Relaxed structures: HgZnSeTe

Biaxial strain was applied to HgZnSeTe in the (001) plane. Positive strain is tensile. Indices refer to the conventional cell of the ordered crystal (P2). The atoms and the rest of the lattice relaxed, so that the only stress is the imposed one.

HgZnSeTe (P2), -3% biaxial strain in the (001) plane, relaxed in PBEsol (VASP):
{"group": "P2", "cell": {"a": 7.105, "b": 4.154, "c": 9.895, "beta": 90.3}, "sites": [["Hg", "1a", 0, 0.3477, 0], ["Hg", "2e", 0.2052, 0.8169, 0.6695], ["Se", "1d", 0.5, 0.0171, 0.5], ["Se", "2e", 0.2858, 0.2636, 0.8451], ["Te", "1b", 0, 0.4233, 0.5], ["Te", "2e", 0.2475, 0.7683, 0.1763], ["Zn", "1c", 0.5, 0.9499, 0], ["Zn", "2e", 0.3043, 0.2823, 0.3359]]}

HgZnSeTe (P2), -1.5% biaxial strain in the (001) plane, relaxed in PBEsol (VASP):
{"group": "P2", "cell": {"a": 7.215, "b": 4.218, "c": 9.754, "beta": 90.36}, "sites": [["Hg", "1a", 0, 0.3516, 0], ["Hg", "2e", 0.208, 0.8134, 0.6683], ["Se", "1d", 0.5, 0.0231, 0.5], ["Se", "2e", 0.2833, 0.2608, 0.8443], ["Te", "1b", 0, 0.4253, 0.5], ["Te", "2e", 0.2495, 0.7669, 0.1755], ["Zn", "1c", 0.5, 0.9563, 0], ["Zn", "2e", 0.3017, 0.2808, 0.3351]]}

HgZnSeTe (P2), +1.5% biaxial strain in the (001) plane, relaxed in PBEsol (VASP):
{"group": "P2", "cell": {"a": 7.434, "b": 4.347, "c": 9.468, "beta": 90.53}, "sites": [["Hg", "1a", 0, 0.368, 0], ["Hg", "2e", 0.2118, 0.8077, 0.6667], ["Se", "1d", 0.5, 0.0279, 0.5], ["Se", "2e", 0.2789, 0.2554, 0.8433], ["Te", "1b", 0, 0.4295, 0.5], ["Te", "2e", 0.2539, 0.763, 0.1744], ["Zn", "1c", 0.5, 0.9671, 0], ["Zn", "2e", 0.2986, 0.2777, 0.3342]]}

HgZnSeTe (P2), +3% biaxial strain in the (001) plane, relaxed in PBEsol (VASP):
{"group": "P2", "cell": {"a": 7.544, "b": 4.411, "c": 9.328, "beta": 90.68}, "sites": [["Hg", "1a", 0, 0.3847, 0], ["Hg", "2e", 0.213, 0.8051, 0.6669], ["Se", "1d", 0.5, 0.0267, 0.5], ["Se", "2e", 0.2767, 0.2525, 0.8434], ["Te", "1b", 0, 0.4321, 0.5], ["Te", "2e", 0.2566, 0.7597, 0.1744], ["Zn", "1c", 0.5, 0.9721, 0], ["Zn", "2e", 0.2969, 0.2749, 0.3347]]}

HgZnSeTe (P2), +3% biaxial strain in the (001) plane, other dimensions held, relaxed in PBEsol (VASP):
{"group": "P2", "cell": {"a": 7.544, "b": 4.411, "c": 9.612, "beta": 90.43}, "sites": [["Hg", "1a", 0, 0.3583, 0], ["Hg", "2e", 0.2092, 0.8145, 0.666], ["Se", "1d", 0.5, 0.0345, 0.5], ["Se", "2e", 0.2757, 0.2492, 0.8448], ["Te", "1b", 0, 0.4407, 0.5], ["Te", "2e", 0.2572, 0.7608, 0.1753], ["Zn", "1c", 0.5, 0.9628, 0], ["Zn", "2e", 0.3009, 0.2774, 0.3337]]}
